Crystal record: FeRuCu2O8 (I-4)

This crystal was built from RuAgO4 (I41/a) by replacing 50% of the Ru by Fe in an ordered pattern, then replacing Ag by Cu.

How was it computed?
We optimised the atoms and lattice with plane-wave r2SCAN in VASP, keeping the symmetry. For comparison we relaxed it with PBEsol (GPAW).

Computing times, on virtual CPUs of a shared Intel Xeon server
Method | k-points | One run
r2SCAN (VASP) | 6×6×6 | not given
r2SCAN (GPAW) | 6×6×6 | 23 min on 8 CPUs
PBEsol (GPAW) | 6×6×6 | 7 min on 8 CPUs
One run is the wall time to compute the 12-atom cell from scratch, at fixed geometry with those k-points, plus any analysis of its bands, orbitals and charges, which differs between methods.

The cell's proportions changed by 29% as it relaxed. A machine-learned potential finds that this structure, once disturbed, distorts and gains at least 69 meV per atom. r2SCAN tends to overstate a metal's moments. r2SCAN often misses the gap of magnetic compounds like this one. The density of states is a broadened average over interpolated bands, and can be 20% or more from the value at the Fermi level itself. The spins were started parallel, and another order may lie lower.

Where are the atoms?
The crystal is tetragonal, I-4 (No. 82), with a = 4.524 Å, c = 13.617 Å. Its sites are O 8g (0.261, 0.213, 0.1881), 8g (0.208, 0.260, 0.4350); Fe 2d (1/2, 0, 1/4); Ru 2b (0, 0, 1/2); Cu 2c (0, 1/2, 1/4), 2a (0, 0, 0).

What does the calculation predict?
Formation energy (eV/atom): r2SCAN gives −0.735, PBEsol gives −0.648
Spin moment per atom (μB): r2SCAN gives 0.10, PBEsol gives 0.08
Volume per atom (Å³): r2SCAN gives 11.61, PBEsol gives 11.41
Density of states within 0.4 eV of E_F (states/eV per atom): r2SCAN gives 0.32, PBEsol gives 0.45

It has no band gap in r2SCAN, and the states at the Fermi level are mainly O p, Cu d and Ru d. The hybrid HSE06 in the program VASP has no result, as it failed a test of convergence. The machine-learned potential SevenNet-0 has no result, as it relaxes the crystal to another structure.